Tetragonal CaLaIr from first principles

This crystal was modelled from CaLaNi (I4mm) by replacing Ni by Ir.

The geometry is from r2SCAN (our DFT code, 500 eV cutoff) under symmetry constraints. Values from PBEsol (our DFT code) follow a separate relaxation.

Computing times, on virtual CPUs of a shared Intel Xeon server
Method | k-points | One run
r2SCAN (our DFT code) | 10×10×10 | 1.7 min on 1 CPU
PBEsol (our DFT code) | 10×10×10 | 62 s on 1 CPU
rSCAN (VASP) | 10×10×10 | not given
rMS-RPBEl (VASP) | 10×10×10 | not given
HSE06 (our DFT code) | 8×8×8 | 88 s on 4 CPUs
HISS+SOC (our DFT code) | 8×8×8 | 4.3 min on 12 CPUs
One run is the wall time to compute the 3-atom cell from scratch, at fixed geometry with those k-points, plus any analysis of its bands, orbitals and charges, which differs between methods.

The plasma energy is the unscreened one, from the bands' slopes on the Fermi surface, which was sampled on a fine grid of its own, and not on the k-mesh. It is not the plasmon's energy, which is shifted by transitions between bands. Among metals that have been measured, Drude fits to optical data mostly come within 10% of such values for simple and noble metals. They are up to about 40% lower for transition metals and their compounds, and lower still for strongly correlated ones. The mean over directions is a root mean square, and can be far from the value in any one direction: here the values in the basal plane and along c differ by a factor of up to 1.8. Spin-orbit coupling can matter with Ir: in tests on metals with 5d elements, it lowered the plasma energy by 5% typically and 17% at most. The resistivity is only the part that phonons cause in a perfect, ordered crystal, by the Boltzmann equation with harmonic phonons and no thermal expansion. In tests, half of 74 compounds measured 1.1 to 2 times r2SCAN's value, or 1.2 to 2.1 times PBEsol's, in part from their defects. A quarter measured more, carbides often several times as much, and a few about a third less than was computed. Spin-orbit coupling is left out, and can matter with Ir: in tests with Ta, W, Re, Ir and Pt, leaving it out put the resistivity 4 to 36% low. The mean over directions is the inverse of the mean conductivity, and is near a polycrystal's value.

The crystal is tetragonal (I4mm). Its primitive cell in POSCAR format:
CaLaIr
1.0
-3.561 0 0
0 3.561 0
1.7805 -1.7805 -6.8516
Ca Ir La
1 1 1
Direct
0.9941 0.9941 0.9881
0.364 0.364 0.728
0.753 0.753 0.5061

Formation energy (eV/atom): r2SCAN gives −0.458, PBEsol gives −0.357
Volume per atom (Å³): r2SCAN gives 28.96, PBEsol gives 27.64
Resistivity from phonons at 300 K (mean over directions), in μΩ cm: r2SCAN gives 33.7, PBEsol gives 34.5
Drude plasma energy (mean over directions), in eV: r2SCAN gives 2.84, PBEsol gives 2.83

It has no band gap in r2SCAN. It has none in HSE06 or HISS+SOC either. Local-orbital BLYP in the program SIESTA disagrees on the formation energy, giving −0.583 eV/atom.

At 0 K, r2SCAN finds no imaginary vibration in a supercell of 192 atoms.